Relaxed structures from a DFT study of interstitial Li in In2O3 (Ia-3)

They can include metastable forms and reference structures, such as a clean host or a free molecule. Learned potentials proposed many of the starting structures, and made any amorphous part.

A periodic cell (In32LiO48, charge +1), relaxed in r2SCAN:
81
Lattice="0 0 -10.1568 0 10.1568 0 10.1568 0 0" pbc="T T T"
In 2.55 7.951 -10.154
O 3.652 1.344 -9.192
O 6.505 3.731 -9.188
O 1.421 6.422 -9.192
O 8.725 8.8 -9.18
O 6.405 0.991 -8.752
O 9.262 1.318 -8.758
O 0.953 3.663 -8.82
O 8.793 6.015 -8.752
O 6.031 6.498 -8.819
O 4.111 8.731 -8.821
O 3.724 4.111 -8.739
O 1.319 9.201 -8.708
In 5.062 2.562 -7.965
In 10.121 7.524 -7.976
In 2.956 0 -7.619
In 7.843 0 -7.619
In 2.199 5.079 -7.618
In 7.247 5.079 -7.618
Li 0.211 10.154 -7.613
In 10.121 2.633 -7.26
In 5.063 7.596 -7.273
O 1.319 0.955 -6.527
O 8.793 4.143 -6.485
O 3.725 6.047 -6.498
O 9.263 8.841 -6.479
O 6.405 9.166 -6.485
O 4.112 1.428 -6.416
O 6.031 3.659 -6.419
O 0.953 6.494 -6.417
O 8.726 1.358 -6.057
O 1.422 3.735 -6.045
O 6.506 6.427 -6.049
O 3.653 8.813 -6.045
In 2.549 2.205 -5.082
In 7.598 2.895 -5.073
In 0.001 5.077 -5.059
In 5.074 5.09 -5.071
In 2.526 7.282 -5.076
In 7.622 7.965 -5.081
In 5.065 10.147 -5.056
In 10.118 0.057 -4.97
O 6.497 1.34 -4.116
O 3.653 3.743 -4.113
O 8.732 6.43 -4.121
O 1.408 8.832 -4.104
O 3.735 0.974 -3.655
O 0.985 1.457 -3.731
O 9.18 3.654 -3.733
O 6.413 4.117 -3.652
O 1.342 6.048 -3.654
O 4.1 6.512 -3.74
O 6.044 8.725 -3.736
O 8.796 9.182 -3.642
In 5.075 2.549 -2.884
In 0.002 7.601 -2.89
In 2.212 0.001 -2.54
In 7.24 0 -2.54
In 2.886 5.079 -2.541
In 7.953 5.078 -2.54
In 0.002 2.556 -2.19
In 5.075 7.609 -2.196
O 8.797 0.974 -1.438
O 1.343 4.11 -1.426
O 6.414 6.041 -1.429
O 3.734 9.184 -1.426
O 6.044 1.432 -1.344
O 4.1 3.647 -1.341
O 9.18 6.504 -1.347
O 0.985 8.701 -1.348
O 1.409 1.325 -0.974
O 8.732 3.728 -0.961
O 3.653 6.414 -0.968
O 6.497 8.819 -0.964
In 10.119 10.102 -0.107
In 5.064 0.01 -0.024
In 7.621 2.193 0
In 2.527 2.876 -0.005
In 0.001 5.079 -0.022
In 5.074 5.068 -0.009
In 7.597 7.262 -0.008

A periodic cell (In64LiO96, charge +1), relaxed in r2SCAN:
161
Lattice="-10.1568 -10.1568 0 -10.1568 0 -10.1568 0 -10.1568 -10.1568" pbc="T T T"
O -11.583 -11.513 -19.336
O -14.274 -13.818 -18.973
O -16.59 -16.211 -18.891
In -13.053 -15.249 -17.774
In -12.468 -10.157 -17.775
Li -9.941 -10.16 -17.77
In -15.251 -12.712 -17.436
In -10.189 -7.524 -17.413
O -16.576 -14.273 -16.655
O -8.836 -9.202 -16.682
O -16.207 -18.881 -16.571
O -14.273 -16.661 -16.574
O -11.052 -11.477 -16.635
O -13.903 -11.151 -16.641
O -18.891 -16.576 -16.199
O -13.801 -13.89 -16.21
O -11.584 -8.802 -16.212
In -12.697 -17.432 -15.238
In -15.229 -15.231 -15.23
In -17.776 -13.04 -15.233
In -12.688 -12.354 -15.237
In -15.251 -10.165 -15.22
In -5.076 -10.156 -15.226
In -7.606 -7.95 -15.236
In -10.156 -5.068 -15.219
In -10.191 -10.102 -15.124
O -13.814 -18.969 -14.265
O -16.656 -16.571 -14.266
O -11.574 -13.885 -14.276
O -8.743 -11.48 -14.261
O -13.813 -8.82 -14.27
O -11.129 -16.657 -13.889
O -16.204 -13.81 -13.894
O -14.265 -11.585 -13.894
O -9.169 -8.699 -13.887
O -11.13 -6.506 -13.895
O -13.89 -16.201 -13.812
O -18.972 -14.266 -13.806
O -8.816 -14.264 -13.812
O -11.516 -11.137 -13.807
O -6.421 -9.185 -13.811
In -15.233 -17.769 -13.039
In -10.149 -12.703 -13.032
In -17.428 -15.235 -12.696
In -12.353 -15.235 -12.696
In -13.056 -10.155 -12.69
In -7.953 -10.152 -12.684
In -2.899 -10.158 -12.701
In -12.361 -5.079 -12.696
In -10.149 -17.767 -12.358
In -15.233 -12.702 -12.353
In -5.084 -12.699 -12.353
In -10.163 -7.609 -12.341
O -11.515 -19.333 -11.584
O -8.816 -16.206 -11.579
O -13.89 -14.269 -11.58
O -16.579 -11.129 -11.58
O -6.42 -11.128 -11.583
O -11.5 -9.191 -11.591
O -8.815 -6.048 -11.585
O -11.129 -13.814 -11.503
O -19.326 -11.613 -11.504
O -9.188 -11.579 -11.497
O -14.272 -8.73 -11.498
O -4.109 -8.727 -11.497
O -6.047 -6.505 -11.498
O -11.13 -3.651 -11.497
O -11.574 -16.585 -11.115
O -16.657 -13.9 -11.125
O -6.509 -13.895 -11.124
O -13.814 -11.501 -11.126
O -3.657 -11.493 -11.121
O -8.737 -8.814 -11.125
O -11.59 -6.42 -11.128
In -7.63 -17.441 -10.158
In -15.229 -15.24 -10.161
In -10.156 -15.225 -10.161
In -5.09 -15.24 -10.16
In -12.697 -13.039 -10.154
In -17.763 -12.364 -10.156
In -7.618 -12.352 -10.153
In -15.233 -10.157 -10.165
In -10.16 -10.158 -10.155
In -5.094 -10.149 -10.171
In -12.7 -7.965 -10.157
In -2.531 -7.959 -10.154
In -7.619 -7.273 -10.158
In -10.157 -5.09 -10.172
In -12.714 -2.893 -10.165
O -8.733 -13.892 -9.185
O -11.584 -11.498 -9.186
O -16.66 -8.819 -9.191
O -6.504 -8.81 -9.186
O -13.819 -6.422 -9.193
O -3.644 -6.423 -9.181
O -8.734 -3.738 -9.193
O -9.204 -16.655 -8.816
O -14.274 -13.809 -8.817
O -16.207 -11.591 -8.821
O -6.041 -11.575 -8.816
O -3.746 -9.162 -8.75
O -0.898 -8.836 -8.757
O -11.131 -8.733 -8.819
O -9.189 -6.499 -8.817
O -11.517 -4.141 -8.751
O -11.5 -14.268 -8.731
O -8.817 -11.127 -8.731
O -13.903 -9.19 -8.731
O -6.419 -6.04 -8.736
O -8.835 -0.955 -8.71
In -10.161 -12.695 -7.957
In -15.236 -7.611 -7.966
In -5.094 -7.601 -7.955
In -10.189 -2.634 -7.98
In -7.959 -15.227 -7.62
In -17.356 -10.157 -7.618
In -12.358 -10.157 -7.617
In -7.277 -10.157 -7.617
In -7.959 -5.086 -7.614
In -2.896 -5.064 -7.617
In -10.161 -7.619 -7.278
In -5.079 -2.546 -7.268
O -13.903 -11.123 -6.503
O -8.817 -9.187 -6.503
O -11.5 -6.046 -6.504
O -1.36 -6.017 -6.484
O -6.433 -4.103 -6.5
O -9.189 -13.814 -6.417
O -11.131 -11.582 -6.415
O -6.042 -8.739 -6.418
O -4.117 -6.494 -6.418
O -9.204 -3.658 -6.418
O -6.504 -11.504 -6.049
O -11.585 -8.816 -6.048
O -8.734 -6.421 -6.049
O -3.663 -3.734 -6.042
O -6.504 -1.338 -6.044
In -12.7 -12.349 -5.077
In -10.16 -10.155 -5.079
In -7.618 -7.962 -5.082
In -2.557 -7.264 -5.07
In -10.156 -5.089 -5.073
In -5.09 -5.073 -5.074
In -7.63 -2.872 -5.076
O -8.736 -11.499 -4.109
O -6.508 -6.42 -4.11
O -1.432 -3.737 -4.107
O -6.42 -9.185 -3.651
O -9.188 -8.733 -3.737
O -3.747 -6.045 -3.651
O -6.059 -3.647 -3.739
O -4.114 -1.426 -3.736
O -11.5 -11.122 -3.643
In -10.163 -12.705 -2.893
In -5.084 -7.615 -2.882
In -7.953 -10.161 -2.549
In -7.275 -5.079 -2.539
O -3.747 -4.112 -1.427
O -6.058 -6.51 -1.339
O -8.744 -8.833 -0.973
In -10.191 -10.21 -0.109

A periodic cell (In32LiO48, charge +1), relaxed in r2SCAN:
81
Lattice="0 0 -10.1568 0 10.1568 0 10.1568 0 0" pbc="T T T"
In 10.129 0.004 -10.152
In 0.004 5.082 -10.129
O 3.645 1.351 -9.196
O 6.486 3.745 -9.209
O 1.443 6.421 -9.18
O 8.669 8.798 -9.117
O 9.181 1.443 -8.813
O 0.971 3.659 -8.805
O 6.117 6.564 -8.797
O 4.086 8.737 -8.831
O 6.403 0.991 -8.737
O 3.745 4.134 -8.737
O 8.795 6.12 -8.667
O 1.332 9.21 -8.748
In 5.052 2.547 -7.97
In 0.103 7.64 -7.948
In 2.877 0.016 -7.63
In 7.949 0.102 -7.594
In 7.285 4.974 -7.639
In 2.201 5.06 -7.604
Li 7.618 7.614 -7.623
In 0.025 2.529 -7.263
In 4.974 7.593 -7.286
O 6.438 9.114 -6.566
O 1.332 0.942 -6.497
O 8.831 4.085 -6.497
O 3.745 6.023 -6.486
O 4.107 1.417 -6.429
O 6.053 3.632 -6.42
O 0.992 6.496 -6.403
O 9.118 8.67 -6.436
O 6.564 6.435 -6.116
O 3.634 8.812 -6.053
O 8.748 1.331 -6.024
O 1.432 3.725 -6.038
In 2.537 2.181 -5.066
In 7.63 2.875 -5.06
In 0.01 5.067 -5.067
In 5.105 5.072 -5.082
In 2.548 7.264 -5.052
In 10.152 10.129 -5.073
In 5.074 10.151 -5.105
In 7.595 7.948 -4.977
O 6.496 1.331 -4.135
O 3.662 3.734 -4.121
O 8.737 6.403 -4.085
O 1.418 8.805 -4.105
O 3.734 0.956 -3.663
O 0.957 1.414 -3.734
O 9.196 3.645 -3.725
O 6.429 4.105 -3.659
O 4.135 6.495 -3.745
O 6.025 8.746 -3.745
O 1.352 6.037 -3.646
O 8.813 9.18 -3.633
In 5.066 2.535 -2.895
In 0.018 7.603 -2.876
In 2.182 0.011 -2.536
In 7.264 0.025 -2.548
In 2.895 5.066 -2.54
In 7.971 5.051 -2.529
In 0.011 2.541 -2.182
In 5.06 7.63 -2.2
O 8.806 0.971 -1.418
O 6.038 1.431 -1.352
O 1.343 4.12 -1.414
O 6.421 6.053 -1.444
O 3.725 9.195 -1.432
O 4.121 3.662 -1.343
O 9.21 6.486 -1.332
O 0.942 8.737 -1.331
O 1.415 1.342 -0.956
O 3.66 6.428 -0.971
O 6.498 8.83 -0.992
O 8.738 3.746 -0.942
In 7.64 7.285 -0.103
In 5.067 0.009 -0.01
In 7.604 2.201 -0.017
In 2.541 2.895 -0.012
In 5.082 5.104 -0.004
In 2.53 7.969 -0.025

A periodic cell (In32LiO48, charge +1), relaxed in r2SCAN:
81
Lattice="0 0 -10.1568 0 10.1568 0 10.1568 0 0" pbc="T T T"
In 0.015 5.071 -10.153
In 2.545 7.972 -10.155
In 5.072 0.01 -10.148
O 3.568 1.341 -9.164
O 6.508 3.736 -9.188
O 1.43 6.428 -9.179
O 8.693 8.775 -9.182
Li 1.228 1.229 -8.925
O 9.291 1.373 -8.84
O 0.998 3.57 -8.82
O 3.75 4.122 -8.751
O 6.053 6.502 -8.817
O 4.116 8.725 -8.8
O 1.323 9.285 -8.788
O 6.43 0.984 -8.734
O 8.831 6.028 -8.732
In 5.071 2.547 -7.958
In 0.008 7.621 -7.962
In 7.974 0.007 -7.619
In 2.205 5.07 -7.615
In 7.264 5.087 -7.619
In 2.956 10.075 -7.542
In 5.105 7.602 -7.264
In 10.076 2.622 -7.207
O 1.342 0.998 -6.597
O 8.788 4.152 -6.47
O 3.743 6.041 -6.508
O 6.432 9.197 -6.508
O 4.123 1.411 -6.415
O 6.042 3.654 -6.42
O 0.975 6.506 -6.426
O 9.207 8.751 -6.432
O 8.725 1.362 -6.048
O 1.412 3.748 -6.04
O 6.512 6.423 -6.044
O 3.693 8.787 -6.011
In 0.011 0.014 -5.092
In 5.098 0.001 -5.066
In 2.548 2.204 -5.093
In 7.603 2.899 -5.058
In 0.002 5.097 -5.065
In 5.086 5.085 -5.077
In 2.543 7.263 -5.076
In 7.627 7.97 -5.087
O 6.502 1.346 -4.109
O 3.655 3.742 -4.122
O 8.725 6.423 -4.114
O 1.431 8.831 -4.136
O 3.737 0.975 -3.656
O 0.984 1.429 -3.736
O 9.198 3.655 -3.731
O 6.423 4.118 -3.65
O 1.346 6.053 -3.66
O 4.118 6.512 -3.74
O 6.049 8.725 -3.74
O 8.819 9.202 -3.659
In 5.086 2.544 -2.898
In 10.151 7.606 -2.925
In 2.899 5.104 -2.56
In 7.237 10.15 -2.556
In 2.201 0.006 -2.541
In 7.971 5.076 -2.536
In 0.008 2.543 -2.19
In 5.077 7.626 -2.192
O 8.775 0.981 -1.47
O 4.151 3.691 -1.374
O 1.363 4.114 -1.438
O 6.423 6.048 -1.437
O 0.982 8.692 -1.388
O 3.732 9.206 -1.411
O 6.027 1.43 -1.332
O 9.203 6.504 -1.344
O 8.752 3.731 -0.957
O 3.656 6.431 -0.966
O 6.504 8.818 -0.96
O 1.375 1.322 -0.877
In 9.979 9.978 -0.185
In 2.62 2.954 -0.085
In 7.623 2.201 0
In 5.097 5.097 -0.004
In 7.606 7.237 -0.011

A periodic cell (In32LiO48, charge +1), relaxed in HSE06:
81
Lattice="0 0 -10.1568 0 10.1568 0 10.1568 0 0" pbc="T T T"
In 2.545 7.952 -10.153
O 3.661 1.345 -9.19
O 6.501 3.729 -9.187
O 1.417 6.423 -9.19
O 8.73 8.798 -9.182
O 6.41 0.992 -8.754
O 9.261 1.318 -8.754
O 0.955 3.667 -8.817
O 8.793 6.02 -8.753
O 6.037 6.495 -8.817
O 4.107 8.733 -8.818
O 3.724 4.106 -8.741
O 1.322 9.204 -8.709
In 5.064 2.562 -7.962
In 10.124 7.527 -7.979
In 2.956 0.001 -7.619
In 7.851 0.001 -7.619
In 2.201 5.078 -7.618
In 7.248 5.078 -7.618
Li 0.215 10.154 -7.614
In 10.124 2.63 -7.258
In 5.064 7.595 -7.274
O 1.322 0.953 -6.526
O 8.794 4.137 -6.485
O 3.724 6.051 -6.497
O 9.262 8.841 -6.484
O 6.411 9.166 -6.483
O 4.108 1.424 -6.419
O 6.036 3.662 -6.419
O 0.956 6.49 -6.42
O 8.731 1.359 -6.055
O 6.502 6.428 -6.05
O 1.417 3.734 -6.047
O 3.66 8.813 -6.047
In 2.546 2.205 -5.084
In 7.599 2.892 -5.072
In 0 5.081 -5.06
In 5.071 5.087 -5.072
In 2.527 7.284 -5.078
In 7.618 7.965 -5.077
In 5.066 10.151 -5.056
In 10.12 0.051 -4.974
O 6.493 1.341 -4.111
O 3.652 3.74 -4.109
O 8.734 6.434 -4.117
O 1.407 8.828 -4.098
O 3.73 0.977 -3.659
O 0.984 1.451 -3.733
O 9.177 3.662 -3.732
O 6.414 4.113 -3.656
O 1.342 6.052 -3.657
O 4.097 6.507 -3.739
O 6.044 8.731 -3.734
O 8.795 9.181 -3.649
In 5.073 2.548 -2.883
In 0.001 7.601 -2.887
In 2.21 0 -2.539
In 7.243 0 -2.54
In 2.883 5.079 -2.54
In 7.951 5.079 -2.541
In 0.001 2.556 -2.193
In 5.073 7.609 -2.198
O 8.795 0.977 -1.432
O 1.342 4.105 -1.423
O 6.414 6.045 -1.424
O 3.731 9.181 -1.422
O 6.044 1.427 -1.346
O 4.097 3.65 -1.342
O 9.178 6.496 -1.349
O 0.983 8.707 -1.346
O 1.408 1.329 -0.982
O 8.733 3.724 -0.963
O 3.653 6.418 -0.971
O 6.492 8.816 -0.969
In 10.121 10.107 -0.104
In 5.066 0.006 -0.025
In 7.618 2.192 -0.004
In 2.527 2.874 -0.003
In 0 5.077 -0.02
In 5.071 5.07 -0.008
In 7.6 7.266 -0.009

A periodic cell (In32LiO48, net moment 1 μB), relaxed in HSE06:
81
Lattice="0 0 -10.1568 0 10.1568 0 10.1568 0 0" pbc="T T T"
In 2.549 7.95 -10.155
O 3.656 1.344 -9.19
O 6.502 3.73 -9.187
O 1.419 6.423 -9.19
O 8.728 8.798 -9.18
O 6.409 0.993 -8.753
O 9.261 1.317 -8.756
O 0.956 3.666 -8.818
O 8.793 6.018 -8.755
O 6.035 6.496 -8.817
O 4.107 8.732 -8.82
O 3.724 4.108 -8.741
O 1.32 9.201 -8.708
In 5.064 2.561 -7.964
In 10.121 7.524 -7.977
In 2.956 0 -7.619
In 7.847 0.001 -7.619
In 2.201 5.079 -7.618
In 7.249 5.079 -7.619
Li 0.212 10.153 -7.613
In 10.122 2.633 -7.261
In 5.065 7.597 -7.273
O 1.319 0.955 -6.528
O 8.793 4.139 -6.484
O 3.725 6.051 -6.496
O 9.262 8.841 -6.481
O 6.409 9.166 -6.483
O 4.107 1.426 -6.418
O 6.034 3.662 -6.42
O 0.955 6.49 -6.419
O 8.73 1.359 -6.057
O 6.503 6.427 -6.051
O 1.419 3.734 -6.047
O 3.656 8.813 -6.047
In 2.549 2.207 -5.081
In 7.598 2.894 -5.073
In 0 5.079 -5.06
In 5.074 5.089 -5.072
In 2.526 7.283 -5.077
In 7.619 7.964 -5.079
In 5.066 10.149 -5.058
In 10.119 0.054 -4.971
O 6.494 1.342 -4.112
O 3.655 3.742 -4.109
O 8.734 6.432 -4.117
O 1.406 8.83 -4.099
O 3.734 0.976 -3.659
O 0.987 1.453 -3.732
O 9.178 3.659 -3.732
O 6.414 4.113 -3.655
O 1.342 6.051 -3.657
O 4.096 6.508 -3.739
O 6.044 8.729 -3.734
O 8.796 9.18 -3.645
In 5.074 2.549 -2.883
In 0.001 7.602 -2.887
In 2.212 0.001 -2.54
In 7.242 0 -2.54
In 2.883 5.079 -2.541
In 7.951 5.079 -2.541
In 0.001 2.556 -2.192
In 5.074 7.609 -2.198
O 8.796 0.978 -1.434
O 1.343 4.107 -1.422
O 6.414 6.044 -1.426
O 3.734 9.181 -1.423
O 6.043 1.427 -1.346
O 4.096 3.65 -1.342
O 9.178 6.5 -1.348
O 0.987 8.705 -1.347
O 1.407 1.327 -0.98
O 8.733 3.726 -0.964
O 3.656 6.415 -0.971
O 6.493 8.816 -0.968
In 10.119 10.105 -0.106
In 5.066 0.008 -0.022
In 7.618 2.193 -0.002
In 2.527 2.874 -0.004
In -0.001 5.078 -0.02
In 5.074 5.069 -0.008
In 7.598 7.264 -0.008

A periodic cell (In32LiO48, charge +1), relaxed in DD-RSH-CAM:
81
Lattice="0 0 -10.1568 0 10.1568 0 10.1568 0 0" pbc="T T T"
In 2.544 7.955 -10.155
O 3.668 1.348 -9.188
O 6.494 3.726 -9.185
O 1.411 6.427 -9.189
O 8.738 8.794 -9.183
O 6.417 0.992 -8.759
O 0.957 3.674 -8.811
O 8.791 6.025 -8.757
O 6.039 6.489 -8.812
O 4.104 8.738 -8.814
O 9.26 1.312 -8.747
O 3.721 4.103 -8.746
O 1.325 9.205 -8.712
In 5.066 2.562 -7.964
In 10.126 7.527 -7.982
In 2.96 0.001 -7.619
In 7.855 0.001 -7.619
In 2.2 5.078 -7.619
In 7.248 5.079 -7.618
Li 0.217 10.154 -7.614
In 10.126 2.629 -7.255
In 5.066 7.596 -7.272
O 1.325 0.952 -6.523
O 8.791 4.133 -6.48
O 3.721 6.054 -6.492
O 9.261 8.846 -6.491
O 6.418 9.165 -6.478
O 4.105 1.419 -6.423
O 6.039 3.669 -6.424
O 0.958 6.483 -6.426
O 8.739 1.364 -6.054
O 6.495 6.431 -6.052
O 1.411 3.73 -6.048
O 3.668 8.809 -6.049
In 2.544 2.203 -5.083
In 7.599 2.894 -5.071
In 5.07 5.086 -5.073
In 10.155 5.082 -5.061
In 2.528 7.281 -5.078
In 7.613 7.965 -5.073
In 5.067 10.153 -5.057
In 10.123 0.046 -4.976
O 6.487 1.346 -4.108
O 3.657 3.736 -4.107
O 8.74 6.439 -4.115
O 1.402 8.822 -4.094
O 3.726 0.978 -3.666
O 0.982 1.441 -3.73
O 9.175 3.669 -3.728
O 6.417 4.11 -3.663
O 1.345 6.054 -3.664
O 4.095 6.499 -3.735
O 6.043 8.739 -3.729
O 8.791 9.18 -3.658
In 5.071 2.548 -2.884
In 0.001 7.601 -2.887
In 2.209 0 -2.539
In 7.242 0 -2.54
In 2.883 5.079 -2.54
In 7.951 5.079 -2.54
In 0 2.556 -2.193
In 5.071 7.609 -2.196
O 8.792 0.977 -1.423
O 6.044 1.418 -1.351
O 1.345 4.103 -1.416
O 6.418 6.048 -1.417
O 9.176 6.488 -1.353
O 3.726 9.18 -1.415
O 4.095 3.658 -1.346
O 0.981 8.717 -1.349
O 1.403 1.335 -0.986
O 8.739 3.719 -0.965
O 3.658 6.423 -0.973
O 6.486 8.811 -0.972
In 10.123 10.112 -0.102
In 5.067 0.005 -0.024
In 7.613 2.192 -0.007
In 2.528 2.877 -0.002
In 5.07 5.072 -0.008
In 10.155 5.075 -0.019
In 7.6 7.263 -0.009

A periodic cell (In32LiO48, net moment 1 μB), relaxed in DD-RSH-CAM:
81
Lattice="0 0 -10.1568 0 10.1568 0 10.1568 0 0" pbc="T T T"
O 3.663 1.347 -9.188
O 6.495 3.728 -9.185
O 1.412 6.427 -9.188
O 8.737 8.794 -9.181
O 6.417 0.992 -8.758
O 0.958 3.673 -8.812
O 8.79 6.023 -8.759
O 6.037 6.49 -8.812
O 4.103 8.736 -8.816
O 9.259 1.311 -8.749
O 3.721 4.104 -8.745
O 1.323 9.202 -8.711
In 5.066 2.56 -7.966
In 10.123 7.525 -7.979
In 2.961 0 -7.619
In 7.851 0.001 -7.619
In 2.201 5.079 -7.618
In 7.249 5.079 -7.619
Li 0.213 10.153 -7.613
In 10.123 2.632 -7.258
In 5.067 7.598 -7.271
O 1.322 0.954 -6.525
O 8.791 4.134 -6.48
O 3.722 6.054 -6.492
O 9.261 8.847 -6.488
O 6.417 9.166 -6.477
O 4.103 1.422 -6.422
O 6.037 3.668 -6.425
O 0.958 6.484 -6.425
O 8.738 1.364 -6.056
O 6.496 6.43 -6.053
O 1.413 3.73 -6.049
O 3.664 8.809 -6.049
In 2.547 2.205 -5.08
In 7.598 2.897 -5.073
In 5.072 5.087 -5.072
In 10.155 5.081 -5.062
In 2.527 7.281 -5.077
In 7.614 7.964 -5.074
In 5.068 10.151 -5.059
In 10.122 0.049 -4.974
O 6.488 1.347 -4.109
O 3.66 3.737 -4.107
O 8.74 6.436 -4.115
O 1.401 8.824 -4.095
O 3.73 0.976 -3.666
O 0.985 1.443 -3.729
O 9.177 3.667 -3.729
O 6.417 4.111 -3.661
O 1.344 6.054 -3.664
O 4.094 6.5 -3.734
O 6.043 8.739 -3.728
O 8.793 9.18 -3.654
In 5.072 2.549 -2.884
In 0.001 7.602 -2.887
In 2.212 0.001 -2.54
In 7.242 0 -2.54
In 2.882 5.079 -2.541
In 7.951 5.079 -2.541
In 0.001 2.556 -2.192
In 5.073 7.608 -2.197
O 8.793 0.978 -1.425
O 6.042 1.417 -1.352
O 1.345 4.105 -1.415
O 6.417 6.046 -1.419
O 9.176 6.492 -1.352
O 3.729 9.18 -1.416
O 4.094 3.658 -1.346
O 0.986 8.716 -1.349
O 1.402 1.333 -0.984
O 8.739 3.721 -0.967
O 3.66 6.42 -0.974
O 6.487 8.812 -0.971
In 10.122 10.11 -0.103
In 5.067 0.006 -0.021
In 7.613 2.193 -0.007
In 2.528 2.876 -0.003
In 5.072 5.07 -0.007
In 10.154 5.076 -0.019
In 7.597 7.262 -0.008
In 2.547 7.952 0.001
